Relaxed structures: Mn2CoAl

In Mn2CoAl, one Co atom in 8 was replaced by Ru, Rh or Au. All runs used one cell of 32 atoms, in which the atoms and the lattice relaxed.

Ru substituting for Co in Mn2CoAl (F-43m), 1 in 8, spin-polarized, relaxed in r2SCAN:
{"group": "F-43m", "cell": {"a": 11.855}, "sites": [["Al", "16e", 0.123, 0.123, 0.877], ["Al", "16e", 0.1255, 0.1255, 0.3745], ["Co", "4c", 0.25, 0.25, 0.25], ["Co", "24f", 0, 0, 0.2508], ["Mn", "4a", 0, 0, 0], ["Mn", "4b", 0, 0, 0.5], ["Mn", "16e", 0.1221, 0.1221, 0.6221], ["Mn", "16e", 0.1254, 0.1254, 0.1254], ["Mn", "24g", 0.0019, 0.25, 0.75], ["Ru", "4d", 0.25, 0.25, 0.75]]}

Ru substituting for Co in Mn2CoAl (F-43m), 1 in 8, spin-polarized, relaxed in PBEsol (doubtful):
{"group": "F-43m", "cell": {"a": 11.351}, "sites": [["Al", "16e", 0.123, 0.123, 0.877], ["Al", "16e", 0.1249, 0.1249, 0.3751], ["Co", "4c", 0.25, 0.25, 0.25], ["Co", "24f", 0, 0, 0.2499], ["Mn", "4a", 0, 0, 0], ["Mn", "4b", 0, 0, 0.5], ["Mn", "16e", 0.1221, 0.1221, 0.6221], ["Mn", "16e", 0.1253, 0.1253, 0.1253], ["Mn", "24g", 0.0011, 0.25, 0.25], ["Ru", "4d", 0.25, 0.25, 0.75]]}

Ru substituting for Co in Mn2CoAl (F-43m), 1 in 8, spin-polarized, relaxed in r2SCAN+rVV10:
{"group": "F-43m", "cell": {"a": 11.822}, "sites": [["Al", "16e", 0.1229, 0.1229, 0.8771], ["Al", "16e", 0.1255, 0.1255, 0.3745], ["Co", "4c", 0.25, 0.25, 0.25], ["Co", "24f", 0, 0, 0.2508], ["Mn", "4a", 0, 0, 0], ["Mn", "4b", 0, 0, 0.5], ["Mn", "16e", 0.1221, 0.1221, 0.6221], ["Mn", "16e", 0.1254, 0.1254, 0.1254], ["Mn", "24g", 0.002, 0.25, 0.75], ["Ru", "4d", 0.25, 0.25, 0.75]]}

Rh substituting for Co in Mn2CoAl (F-43m), 1 in 8, spin-polarized, relaxed in r2SCAN:
{"group": "F-43m", "cell": {"a": 11.866}, "sites": [["Al", "16e", 0.1232, 0.1232, 0.8768], ["Al", "16e", 0.1254, 0.1254, 0.3746], ["Co", "4c", 0.25, 0.25, 0.25], ["Co", "24f", 0, 0, 0.2504], ["Mn", "4a", 0, 0, 0], ["Mn", "4b", 0, 0, 0.5], ["Mn", "16e", 0.1222, 0.1222, 0.6222], ["Mn", "16e", 0.1253, 0.1253, 0.1253], ["Mn", "24g", 0.0009, 0.25, 0.75], ["Rh", "4d", 0.25, 0.25, 0.75]]}

Rh substituting for Co in Mn2CoAl (F-43m), 1 in 8, spin-polarized, relaxed in PBEsol (doubtful):
{"group": "F-43m", "cell": {"a": 11.345}, "sites": [["Al", "16e", 0.1231, 0.1231, 0.8769], ["Al", "16e", 0.1251, 0.1251, 0.3749], ["Co", "4c", 0.25, 0.25, 0.25], ["Co", "24f", 0, 0, 0.25], ["Mn", "4a", 0, 0, 0], ["Mn", "4b", 0, 0, 0.5], ["Mn", "16e", 0.1216, 0.1216, 0.6216], ["Mn", "16e", 0.125, 0.125, 0.125], ["Mn", "24g", 0.0009, 0.25, 0.25], ["Rh", "4d", 0.25, 0.25, 0.75]]}

Rh substituting for Co in Mn2CoAl (F-43m), 1 in 8, spin-polarized, relaxed in r2SCAN+rVV10:
{"group": "F-43m", "cell": {"a": 11.833}, "sites": [["Al", "16e", 0.1232, 0.1232, 0.8768], ["Al", "16e", 0.1254, 0.1254, 0.3746], ["Co", "4c", 0.25, 0.25, 0.25], ["Co", "24f", 0, 0, 0.2504], ["Mn", "4a", 0, 0, 0], ["Mn", "4b", 0, 0, 0.5], ["Mn", "16e", 0.1222, 0.1222, 0.6222], ["Mn", "16e", 0.1253, 0.1253, 0.1253], ["Mn", "24g", 0.0009, 0.25, 0.75], ["Rh", "4d", 0.25, 0.25, 0.75]]}

Au substituting for Co in Mn2CoAl (F-43m), 1 in 8, spin-polarized, relaxed in r2SCAN:
{"group": "F-43m", "cell": {"a": 11.941}, "sites": [["Al", "16e", 0.1205, 0.1205, 0.8795], ["Al", "16e", 0.1255, 0.1255, 0.3745], ["Au", "4d", 0.25, 0.25, 0.75], ["Co", "4c", 0.25, 0.25, 0.25], ["Co", "24f", 0, 0, 0.2501], ["Mn", "4a", 0, 0, 0], ["Mn", "4b", 0, 0, 0.5], ["Mn", "16e", 0.1206, 0.1206, 0.6206], ["Mn", "16e", 0.1254, 0.1254, 0.1254], ["Mn", "24g", 0.0001, 0.25, 0.25]]}

Au substituting for Co in Mn2CoAl (F-43m), 1 in 8, spin-polarized, relaxed in PBEsol (doubtful):
{"group": "F-43m", "cell": {"a": 11.384}, "sites": [["Al", "16e", 0.1204, 0.1204, 0.8796], ["Al", "16e", 0.1259, 0.1259, 0.3741], ["Au", "4d", 0.25, 0.25, 0.75], ["Co", "4c", 0.25, 0.25, 0.25], ["Co", "24f", 0, 0, 0.2502], ["Mn", "4a", 0, 0, 0], ["Mn", "4b", 0, 0, 0.5], ["Mn", "16e", 0.1194, 0.1194, 0.6194], ["Mn", "16e", 0.1253, 0.1253, 0.1253], ["Mn", "24g", 0.0003, 0.25, 0.25]]}

Au substituting for Co in Mn2CoAl (F-43m), 1 in 8, spin-polarized, relaxed in r2SCAN+rVV10:
{"group": "F-43m", "cell": {"a": 11.907}, "sites": [["Al", "16e", 0.1206, 0.1206, 0.8794], ["Al", "16e", 0.1254, 0.1254, 0.3746], ["Au", "4d", 0.25, 0.25, 0.75], ["Co", "4c", 0.25, 0.25, 0.25], ["Co", "24f", 0, 0, 0.2501], ["Mn", "4a", 0, 0, 0], ["Mn", "4b", 0, 0, 0.5], ["Mn", "16e", 0.1207, 0.1207, 0.6207], ["Mn", "16e", 0.1254, 0.1254, 0.1254], ["Mn", "24g", 0.0003, 0.25, 0.25]]}
